Relaxed structures: SrMgPdGe2

Shear strain was applied to SrMgPdGe2 between [100] and [001]. The strain is the decrease of the right angle between them, in hundredths of a radian. Only the atoms relaxed in the strained cells.

SrMgPdGe2 (I-4m2), relaxed in mBEEF (VASP):
{"group": "I-4m2", "cell": {"a": 4.316, "c": 11.089}, "sites": [["Ge", "4e", 0, 0, 0.3853], ["Mg", "2c", 0, 0.5, 0.25], ["Pd", "2d", 0, 0.5, 0.75], ["Sr", "2a", 0, 0, 0]]}

SrMgPdGe2 (I-4m2), relaxed in HSE03 (our DFT code):
{"group": "I-4m2", "cell": {"a": 4.32, "c": 11.195}, "sites": [["Ge", "4e", 0, 0, 0.3883], ["Mg", "2c", 0, 0.5, 0.25], ["Pd", "2d", 0, 0.5, 0.75], ["Sr", "2a", 0, 0, 0]]}

SrMgPdGe2 (I-4m2), +1.5% shear strain between [100] and [001], relaxed in r2SCAN (our DFT code):
{"group": "Cm", "cell": {"a": 11.911, "b": 4.316, "c": 4.316, "beta": 110.38}, "sites": [["Ge", "2a", 0.1123, 0.5, 0.6115], ["Ge", "2a", 0.3876, 0, 0.3872], ["Mg", "2a", 0.25, 0, 0.753], ["Pd", "2a", 0.25, 0.5, 0.248], ["Sr", "2a", 0, 0, 0.0003]]}

SrMgPdGe2 (I-4m2), +1.5% shear strain between [100] and [001], relaxed in PBEsol (our DFT code):
{"group": "Cm", "cell": {"a": 11.85, "b": 4.275, "c": 4.275, "beta": 110.28}, "sites": [["Ge", "2a", 0.1123, 0.5, 0.6117], ["Ge", "2a", 0.3877, 0, 0.387], ["Mg", "2a", 0.25, 0, 0.753], ["Pd", "2a", 0.25, 0.5, 0.2481], ["Sr", "2a", 0, 0, 0.0003]]}

SrMgPdGe2 (I-4m2), +1.5% shear strain between [100] and [001], relaxed in HSE03 (our DFT code):
{"group": "Cm", "cell": {"a": 11.939, "b": 4.32, "c": 4.32, "beta": 110.35}, "sites": [["Ge", "2a", 0.1117, 0.5, 0.6108], ["Ge", "2a", 0.3882, 0, 0.388], ["Mg", "2a", 0.25, 0, 0.7531], ["Pd", "2a", 0.25, 0.5, 0.2479], ["Sr", "2a", 0, 0, 0.0003]]}

SrMgPdGe2 (I-4m2), +1.5% shear strain between [100] and [001], relaxed in HSE06 (our DFT code):
{"group": "Cm", "cell": {"a": 11.926, "b": 4.316, "c": 4.316, "beta": 110.35}, "sites": [["Ge", "2a", 0.1115, 0.5, 0.6105], ["Ge", "2a", 0.3884, 0, 0.3882], ["Mg", "2a", 0.25, 0, 0.7531], ["Pd", "2a", 0.25, 0.5, 0.2478], ["Sr", "2a", 0, 0, 0.0003]]}

SrMgPdGe2 (I-4m2), +3% shear strain between [100] and [001], relaxed in r2SCAN (our DFT code):
{"group": "Cm", "cell": {"a": 11.851, "b": 4.316, "c": 4.316, "beta": 109.63}, "sites": [["Ge", "2a", 0.1123, 0.5, 0.6107], ["Ge", "2a", 0.3876, 0, 0.3867], ["Mg", "2a", 0.25, 0, 0.7559], ["Pd", "2a", 0.2501, 0.5, 0.2461], ["Sr", "2a", 0.0001, 0, 0.0006]]}

SrMgPdGe2 (I-4m2), +3% shear strain between [100] and [001], relaxed in PBEsol (our DFT code):
{"group": "Cm", "cell": {"a": 11.791, "b": 4.275, "c": 4.275, "beta": 109.53}, "sites": [["Ge", "2a", 0.1122, 0.5, 0.6111], ["Ge", "2a", 0.3876, 0, 0.3863], ["Mg", "2a", 0.25, 0, 0.7558], ["Pd", "2a", 0.2501, 0.5, 0.2463], ["Sr", "2a", 0.0001, 0, 0.0006]]}

SrMgPdGe2 (I-4m2), +3% shear strain between [100] and [001], relaxed in mBEEF (VASP):
{"group": "Cm", "cell": {"a": 11.78, "b": 4.316, "c": 4.317, "beta": 109.77}, "sites": [["Ge", "2a", 0.115, 0.5, 0.6143], ["Ge", "2a", 0.3851, 0, 0.3849], ["Mg", "2a", 0.25, 0, 0.7558], ["Pd", "2a", 0.25, 0.5, 0.2454], ["Sr", "2a", 0.5, 0.5, 0.9996]]}

SrMgPdGe2 (I-4m2), +3% shear strain between [100] and [001], relaxed in HSE03 (our DFT code):
{"group": "Cm", "cell": {"a": 11.88, "b": 4.32, "c": 4.321, "beta": 109.6}, "sites": [["Ge", "2a", 0.1116, 0.5, 0.6098], ["Ge", "2a", 0.3882, 0, 0.3876], ["Mg", "2a", 0.25, 0, 0.7561], ["Pd", "2a", 0.2501, 0.5, 0.2459], ["Sr", "2a", 0, 0, 0.0006]]}

SrMgPdGe2 (I-4m2), +3% shear strain between [100] and [001], relaxed in HSE06 (our DFT code):
{"group": "Cm", "cell": {"a": 11.866, "b": 4.316, "c": 4.316, "beta": 109.6}, "sites": [["Ge", "2a", 0.1115, 0.5, 0.6096], ["Ge", "2a", 0.3884, 0, 0.3879], ["Mg", "2a", 0.25, 0, 0.7561], ["Pd", "2a", 0.2501, 0.5, 0.2458], ["Sr", "2a", 0, 0, 0.0006]]}

SrMgPdGe2 (I-4m2), +4.5% shear strain between [100] and [001], relaxed in r2SCAN (our DFT code):
{"group": "Cm", "cell": {"a": 11.792, "b": 4.316, "c": 4.317, "beta": 108.87}, "sites": [["Ge", "2a", 0.1122, 0.5, 0.6099], ["Ge", "2a", 0.3874, 0, 0.3861], ["Mg", "2a", 0.2499, 0, 0.7587], ["Pd", "2a", 0.2503, 0.5, 0.2443], ["Sr", "2a", 0.0001, 0, 0.0009]]}

SrMgPdGe2 (I-4m2), +4.5% shear strain between [100] and [001], relaxed in PBEsol (our DFT code):
{"group": "Cm", "cell": {"a": 11.732, "b": 4.275, "c": 4.276, "beta": 108.77}, "sites": [["Ge", "2a", 0.1122, 0.5, 0.6104], ["Ge", "2a", 0.3875, 0, 0.3856], ["Mg", "2a", 0.2499, 0, 0.7588], ["Pd", "2a", 0.2503, 0.5, 0.2444], ["Sr", "2a", 0.0001, 0, 0.0009]]}

SrMgPdGe2 (I-4m2), +4.5% shear strain between [100] and [001], relaxed in mBEEF (VASP):
{"group": "Cm", "cell": {"a": 11.72, "b": 4.316, "c": 4.317, "beta": 109.01}, "sites": [["Ge", "2a", 0.1151, 0.5, 0.6142], ["Ge", "2a", 0.385, 0, 0.3849], ["Mg", "2a", 0.25, 0, 0.7585], ["Pd", "2a", 0.2501, 0.5, 0.2432], ["Sr", "2a", 0.4999, 0.5, 0.9993]]}

SrMgPdGe2 (I-4m2), +4.5% shear strain between [100] and [001], relaxed in HSE03 (our DFT code):
{"group": "Cm", "cell": {"a": 11.82, "b": 4.32, "c": 4.321, "beta": 108.84}, "sites": [["Ge", "2a", 0.1115, 0.5, 0.6089], ["Ge", "2a", 0.3881, 0, 0.387], ["Mg", "2a", 0.2499, 0, 0.759], ["Pd", "2a", 0.2503, 0.5, 0.2441], ["Sr", "2a", 0.0001, 0, 0.0009]]}

SrMgPdGe2 (I-4m2), +4.5% shear strain between [100] and [001], relaxed in HSE06 (our DFT code):
{"group": "Cm", "cell": {"a": 11.807, "b": 4.316, "c": 4.317, "beta": 108.85}, "sites": [["Ge", "2a", 0.1114, 0.5, 0.6087], ["Ge", "2a", 0.3883, 0, 0.3874], ["Mg", "2a", 0.2499, 0, 0.759], ["Pd", "2a", 0.2503, 0.5, 0.244], ["Sr", "2a", 0.0001, 0, 0.0009]]}
